In3GaB2Sb6 (P3m1)

In3GaB2Sb6 was modelled from In3GaAl2As6 (P3m1; itself made from AlAs by substitution) by replacing Al by B, then replacing As by Sb.

Our DFT code relaxed the cell in r2SCAN, with our DFT code's soft PAW datasets, plane waves to 500 eV, Gaussian smearing of 0.02 eV. A copy was also relaxed with PBEsol (our DFT code).

Computing times, on virtual CPUs of a shared AMD EPYC server
Method | k-points | One run
r2SCAN (our DFT code) | 7×7×1 | 45 s on 1 CPU
PBEsol (our DFT code) | 7×7×1 | 27 s on 1 CPU
r2SCAN+D3(BJ) (GPAW) | 7×7×1 | not given
One run is the wall time to compute the 12-atom cell from scratch, at fixed geometry with those k-points, plus any analysis of its bands, orbitals and charges, which differs between methods.

The hardness isn't simulated, but is estimated as 0.151 times the shear modulus, by Teter's empirical rule. In tests on known covalent crystals, that was typically within 20% of the measured hardness, and at times 50% off. It leaves out the hardening of real samples by alloying, dopants and other defects.

Method | Formation energy (eV/atom) | Volume per atom (Å³) | Bulk modulus (GPa) | Vickers hardness estimate (GPa)
r2SCAN | 0.178 | 28.24 | n/a | n/a
PBEsol | 0.289 | 27.67 | 53 | 4.2

It has no band gap in r2SCAN. The machine-learned potential PET-OMat-S+D3(BJ) disagrees on the Vickers hardness estimate, giving 2.9 GPa. r2SCAN-L in the program VASP has no result, as it failed a test of convergence. The hybrid HSE06 in the program VASP has no result, as it failed a test of convergence.

At 0 K, r2SCAN finds no imaginary vibration at the zone centre, though the machine-learned potential PET-OMat-S+D3(BJ) finds a vibration that is very soft or unstable. In r2SCAN it is unstable against its elements.

The crystal is trigonal (P3m1). Its primitive cell in POSCAR format:
In3GaB2Sb6
1.0
4.279 0 0
-2.1395 3.7058 0
0 0 21.3708
B Ga Sb In
2 1 6 3
Direct
0 0 0.0073
0.3333 0.6667 0.1445
0.6667 0.3333 0.8579
0.3333 0.6667 0.0383
0.6667 0.3333 0.1752
0 0 0.3627
0.3333 0.6667 0.5488
0.6667 0.3333 0.7347
0 0 0.9004
0.6667 0.3333 0.3071
0 0 0.4933
0.3333 0.6667 0.6796